Crystal record: CaZn3S4 (Amm2)

CaZn3S4 was derived from MgZn3O4 (Amm2; itself made from ZnO by substitution) by replacing Mg by Ca, then replacing O by S.

The geometry is from PBE (VASP, 520 eV cutoff) under symmetry constraints. Single-point runs followed with the hybrid HSE06@PBE (GPAW) and mBJ (VASP). Values from the machine-learned potential MACE-MPA-0 follow a separate relaxation.

Computing times, on virtual CPUs of a shared server
Method | k-points | One run
PBE (VASP) | 6×4×4 | not given
mBJ (VASP) | 6×4×4 | not given
HSE06@PBE (GPAW) | 4×2×2 | 5.8 min on 4 CPUs
MACE-MPA-0 | n/a | under 1 s on 1 CPU
One run is the wall time to compute the 8-atom cell from scratch, at fixed geometry with those k-points, plus any analysis of its bands, orbitals and charges, which differs between methods.

The formation energy's elemental references include the S8 molecule.

data_CaZn3S4
_symmetry_space_group_name_H-M 'Amm2'
_symmetry_Int_Tables_number 38
_cell_length_a 3.986
_cell_length_b 9.572
_cell_length_c 9.984
_cell_angle_alpha 90
_cell_angle_beta 90
_cell_angle_gamma 90
loop_
_atom_site_label
_atom_site_fract_x
_atom_site_fract_y
_atom_site_fract_z
S1 0.5 0.1955 0.0206
S2 0 0 0.6575
S3 0 0 0.3102
Ca1 0.5 0 0.8256
Zn1 0.5 0 0.1779
Zn2 0 0.1728 0.4938

Ca has 4 S at 2.61 to 2.70 Å; Zn has 4 S at 2.33 to 2.47 Å.

At 0 K, PBE finds almost no stiffness against one strain.

Property | Method and value
Band gap (eV) | PBE gives 1.98, HSE06@PBE gives 3.03, mBJ gives 3.61
Formation energy (eV/atom) | PBE gives −0.989, MACE-MPA-0 gives −0.991
Volume per atom (Å³) | PBE gives 23.81, MACE-MPA-0 gives 23.88
Mean static permittivity | PBE gives 9.0
Harmonic-mean electron mass (m_e) | PBE gives 0.206, mBJ gives 0.327
Mean electronic permittivity | PBE gives 5.18
Highest TO phonon at Γ (cm⁻¹) | PBE gives 347, MACE-MPA-0 gives 332

In PBE the gap is direct; the valence edge is mainly S p; the conduction edge is mainly Zn s and S s.